Relaxed structures: CdHgZn3S5

In CdHgZn3S5, every S atom was replaced by Se or Te. Each began in the structure of CdHgZn3S5, and the atoms and the lattice relaxed within its symmetry.

CdHgZn3S5 (R3m), relaxed in r2SCAN:
{"group": "R3m", "cell": {"a": 3.933, "c": 48.996}, "sites": [["Cd", "3a", 0, 0, 0.2665], ["Hg", "3a", 0, 0, 0.736], ["S", "3a", 0, 0, 0.0468], ["S", "3a", 0, 0, 0.3181], ["S", "3a", 0, 0, 0.5166], ["S", "3a", 0, 0, 0.7875], ["S", "3a", 0, 0, 0.912], ["Zn", "3a", 0, 0, 0.469], ["Zn", "3a", 0, 0, 0.8647], ["Zn", "3a", 0, 0, 0.9995]]}

CdHgZn3Se5 (R3m), relaxed in PBEsol:
{"group": "R3m", "cell": {"a": 4.103, "c": 50.83}, "sites": [["Cd", "3a", 0, 0, 0.7334], ["Hg", "3a", 0, 0, 0.2645], ["Se", "3a", 0, 0, 0.0874], ["Se", "3a", 0, 0, 0.2129], ["Se", "3a", 0, 0, 0.4833], ["Se", "3a", 0, 0, 0.6819], ["Se", "3a", 0, 0, 0.9528], ["Zn", "3a", 0, 0, 0.0006], ["Zn", "3a", 0, 0, 0.1352], ["Zn", "3a", 0, 0, 0.5314]]}

CdHgZn3Te5 (R3m), relaxed in PBEsol:
{"group": "R3m", "cell": {"a": 4.402, "c": 54.347}, "sites": [["Cd", "3a", 0, 0, 0.2667], ["Hg", "3a", 0, 0, 0.735], ["Te", "3a", 0, 0, 0.0479], ["Te", "3a", 0, 0, 0.3182], ["Te", "3a", 0, 0, 0.5166], ["Te", "3a", 0, 0, 0.7863], ["Te", "3a", 0, 0, 0.9132], ["Zn", "3a", 0, 0, 0.468], ["Zn", "3a", 0, 0, 0.865], ["Zn", "3a", 0, 0, 0.9997]]}

CdHgZn3Se5 (R3m), held on the lattice of CdHgZn3S5, relaxed in r2SCAN:
{"group": "R3m", "cell": {"a": 3.934, "c": 48.997}, "sites": [["Cd", "3a", 0, 0, 0.7329], ["Hg", "3a", 0, 0, 0.2635], ["Se", "3a", 0, 0, 0.0881], ["Se", "3a", 0, 0, 0.2123], ["Se", "3a", 0, 0, 0.4833], ["Se", "3a", 0, 0, 0.6817], ["Se", "3a", 0, 0, 0.9534], ["Zn", "3a", 0, 0, 0.001], ["Zn", "3a", 0, 0, 0.1357], ["Zn", "3a", 0, 0, 0.5314]]}

CdHgZn3Se5 (R3m), held on the lattice of CdHgZn3S5, relaxed in PBEsol:
{"group": "R3m", "cell": {"a": 3.908, "c": 48.568}, "sites": [["Cd", "3a", 0, 0, 0.7329], ["Hg", "3a", 0, 0, 0.2636], ["Se", "3a", 0, 0, 0.088], ["Se", "3a", 0, 0, 0.2123], ["Se", "3a", 0, 0, 0.4832], ["Se", "3a", 0, 0, 0.6816], ["Se", "3a", 0, 0, 0.9534], ["Zn", "3a", 0, 0, 0.0012], ["Zn", "3a", 0, 0, 0.1358], ["Zn", "3a", 0, 0, 0.5315]]}
